Relaxed structures: CoNi7

One point defect at a time was put into CoNi7: Ni vacancy (site 2 of 3); B interstitial. The perfect cell has 24 atoms. Its lattice was held, and the atoms relaxed.

A neutral Ni vacancy (site 2 of 3) in CoNi7 (P-6m2), 24-atom cell, spin-polarized, relaxed in r2SCAN:
23
Lattice="-4.9166 0 -4.0333 2.4583 4.2579 -4.0333 2.4583 -4.2579 -4.0333" pbc="T T T"
Ni -0.016 -1.426 -10.058
Co -2.432 -4.218 -8.066
Ni 1.206 -2.123 -8.064
Ni -2.445 -0.02 -8.065
Co -0.021 -0.042 -8.068
Ni 2.473 -0.007 -8.067
Ni -1.215 2.12 -8.066
Ni 1.226 2.115 -8.084
Ni -1.231 -3.531 -6.075
Ni 1.223 -3.543 -6.052
Ni -2.452 -1.423 -6.085
Ni -0.018 -1.43 -6.075
Ni 1.227 0.706 -6.053
Ni 2.464 -1.423 -6.015
Ni -3.687 0.731 -6.025
Ni -1.236 0.712 -6.048
Ni 3.685 0.711 -6.05
Ni -0.006 2.842 -6.05
Ni 1.253 -2.13 -4.035
Ni -2.475 0.017 -4.036
Co 0.006 -0.003 -4.033
Ni 1.24 2.139 -4.016
Ni 0.003 -1.416 -2.013

A neutral Ni vacancy (site 2 of 3) in CoNi7 (P-6m2), 24-atom cell, spin-polarized, relaxed in PBEsol:
23
Lattice="-4.8976 0 -4.0083 2.4488 4.2414 -4.0083 2.4488 -4.2414 -4.0083" pbc="T T T"
Ni -0.016 -1.417 -9.992
Ni -1.217 0.703 -10.021
Co -2.437 -4.218 -8.015
Ni 1.2 -2.117 -8.011
Ni -2.43 -0.022 -8.015
Co -0.014 -0.022 -8.019
Ni 2.449 -0.003 -8.015
Ni -1.221 2.122 -8.018
Ni 1.22 2.108 -8.032
Ni -1.229 -3.519 -6.041
Ni -2.437 -1.417 -6.041
Ni -0.015 -1.42 -6.034
Ni 2.457 -1.422 -5.983
Ni -3.675 0.723 -5.991
Ni -1.226 0.706 -6.011
Ni 1.223 0.701 -6.008
Ni -0.007 2.832 -6.012
Ni 1.253 -2.126 -4.01
Ni -2.464 0.019 -4.014
Co 0.004 -0.002 -4.008
Ni 1.233 2.131 -3.993
Ni 0.004 -1.41 -2.009
Ni -1.224 0.709 -2.006

A neutral B interstitial in CoNi7 (P-6m2), 24-atom cell, spin-polarized, relaxed in r2SCAN:
25
Lattice="-4.9166 0 -4.0333 2.4583 4.2579 -4.0333 2.4583 -4.2579 -4.0333" pbc="T T T"
Ni 0.025 -1.401 -10.014
Ni -1.159 0.725 -10.018
Ni 1.275 -2.07 -8.073
Ni -1.207 2.134 -8.084
Ni -1.166 -2.097 -8.008
Ni -2.406 0 -8.01
Co 0.041 0.049 -8.013
Co -2.317 -4.201 -7.924
Ni 2.442 0.099 -7.913
Ni 1.302 -3.432 -6.104
Ni -0.05 2.828 -6.125
Ni -1.151 -3.502 -5.958
Ni -2.396 -1.403 -6.022
Ni 0.061 -1.364 -6.027
Ni 2.507 -1.374 -5.98
Ni -3.635 0.702 -5.963
Ni -1.202 0.727 -6.027
Ni 1.249 0.755 -5.956
B 1.233 3.554 -5.016
Ni -1.19 -2.079 -4.026
Ni 1.315 -2.105 -4.035
Ni -2.387 0.039 -4.021
Co 0.055 0.012 -4.021
Ni 1.276 2.068 -3.884
Ni 0.113 -1.439 -2.074

A neutral B interstitial in CoNi7 (P-6m2), 24-atom cell, spin-polarized, relaxed in PBEsol:
25
Lattice="-4.8976 0 -4.0083 2.4488 4.2414 -4.0083 2.4488 -4.2414 -4.0083" pbc="T T T"
Ni 0.028 -1.388 -9.955
Ni -1.153 0.721 -9.957
Ni -1.158 -2.093 -7.964
Ni 1.274 -2.063 -8.018
Ni -2.401 0.003 -7.965
Co 0.038 0.043 -7.965
Ni -1.205 2.133 -8.025
Co -2.312 -4.182 -7.874
Ni 2.425 0.094 -7.87
Ni 1.299 -3.418 -6.072
Ni -0.044 2.821 -6.075
Ni -2.382 -1.4 -5.985
Ni 0.057 -1.36 -5.987
Ni -1.195 0.727 -5.988
Ni -1.149 -3.493 -5.924
Ni 2.5 -1.366 -5.948
Ni -3.623 0.703 -5.928
Ni 1.246 0.753 -5.925
B 1.253 3.553 -4.974
Ni -1.191 -2.073 -3.993
Ni 1.299 -2.106 -4.012
Ni -2.383 0.035 -3.993
Co 0.049 0.013 -3.998
Ni 1.263 2.055 -3.864
Ni 0.122 -1.436 -2.064
